Crystal record: Mn2PbP2 (P63/mmc)

This crystal was modelled from Cr2SbP2 (P63/mmc; itself made from Ni2SbTe2 by substitution) by replacing Cr by Mn, then replacing Sb by Pb.

Method
rev-vdW-DF2: plane-wave DFT (VASP), gave the structure

Computing times, on virtual CPUs of a shared server
Method | k-points | One run
rev-vdW-DF2 (VASP) | 12×12×2 | 3.7 min on 12 CPUs
One run is the wall time to compute the 10-atom cell from scratch, at fixed geometry with those k-points, plus any analysis of its bands, orbitals and charges, which differs between methods.

A machine-learned potential finds that this structure, once disturbed, distorts and gains at least 146 meV per atom. The density of states is a broadened average over interpolated bands, and can be 20% or more from the value at the Fermi level itself. The formation energy's elemental references include antiferromagnetic fcc Mn and orthorhombic P. The spins were started parallel, and another order may lie lower.

Properties
Method | Formation energy (eV/atom) | Spin moment per atom (μB) | Volume per atom (Å³) | Density of states at E_F (states/eV per atom)
rev-vdW-DF2 | 0.085 | 0.86 | 16.42 | 0.64

It has no band gap in rev-vdW-DF2, and the states at the Fermi level are mainly Mn d.

Stability
In rev-vdW-DF2 it is unstable against its elements.

Structure
The crystal is hexagonal (P63/mmc). Its primitive cell in POSCAR format:
Mn2PbP2
1.0
3.1932 0 0
-1.5966 2.7654 0
0 0 18.589
P Mn Pb
4 4 2
Direct
0.3333 0.6667 0.56
0.6667 0.3333 0.06
0.6667 0.3333 0.44
0.3333 0.6667 0.94
0 0 0.1305
0 0 0.6305
0 0 0.8695
0 0 0.3695
0.3333 0.6667 0.25
0.6667 0.3333 0.75